KNa2YBr5Cl (P1)

KNa2YBr5Cl was derived from KNa2YCl6 (R3) by replacing 83.3% of the Cl by Br in an ordered pattern.

How was it computed?
HSE06: hybrid DFT (VASP), gave the structure
r2SCAN: meta-GGA DFT (VASP), relaxed for itself
PET-MAD-S 1.6: machine-learned potential, relaxed for itself

Computing times, on virtual CPUs of a shared Intel Xeon server
Method | k-points | One run
HSE06 (VASP) | 2×2×2 | 5.7 min on 6 CPUs
r2SCAN (VASP) | 4×4×4 | 6.3 min on 2 CPUs
SCAN (VASP) | 4×4×4 | 13 min on 2 CPUs
mTASK (VASP) | 4×4×4 | 31 min on 2 CPUs
HSEsol (VASP) | 2×2×2 | 2.9 min on 8 CPUs
PET-MAD-S 1.6 | n/a | under 1 s on 1 CPU
One run is the wall time to compute the 10-atom cell from scratch, at fixed geometry with those k-points, plus any analysis of its bands, orbitals and charges, which differs between methods. Semilocal runs correct the energies, forces and stresses of HSE06 (VASP) for a coarse k-mesh, and a single run's time leaves them out.

The formation energy's elemental references include the Br2 molecule. The HSE06 k-mesh is coarse, which can put its gap about 0.05 eV off.

Where are the atoms?
The crystal is triclinic (P1). Its primitive cell in JSON:
{"lattice_angstrom": [[-3.7624, -2.1274, -6.8309], [-0.0488, 4.3771, -6.8429], [3.6906, -2.1423, -6.7861]], "species": ["Na", "Na", "Br", "Br", "Br", "Br", "Br", "Cl", "K", "Y"], "fractional": [[0.8095, 0.7999, 0.7868], [0.2834, 0.2939, 0.2937], [0.2248, 0.5688, 0.8683], [0.5627, 0.8664, 0.2296], [0.862, 0.2322, 0.5682], [0.4306, 0.0946, 0.6616], [0.6631, 0.4369, 0.0821], [0.1073, 0.6579, 0.4337], [0.9996, 0.9844, 0.0186], [0.4787, 0.4869, 0.4792]]}

What does the calculation predict?
Property | Method and value
Band gap (eV) | HSE06 gives 5.85, r2SCAN gives 5.06
Formation energy (eV/atom) | HSE06 gives −2.007, r2SCAN gives −2.145, PET-MAD-S 1.6 gives −2.147
Volume per atom (Å³) | HSE06 gives 33.10, r2SCAN gives 32.16, PET-MAD-S 1.6 gives 32.39
Bulk modulus (GPa) | PET-MAD-S 1.6 gives 17

In HSE06 the gap is nearly direct; the valence edge is mainly Br p; the conduction edge is mainly Br s and Na s.

What is known of its stability?
At 0 K, PET-MAD-S 1.6 finds no imaginary vibration in a supercell of 80 atoms.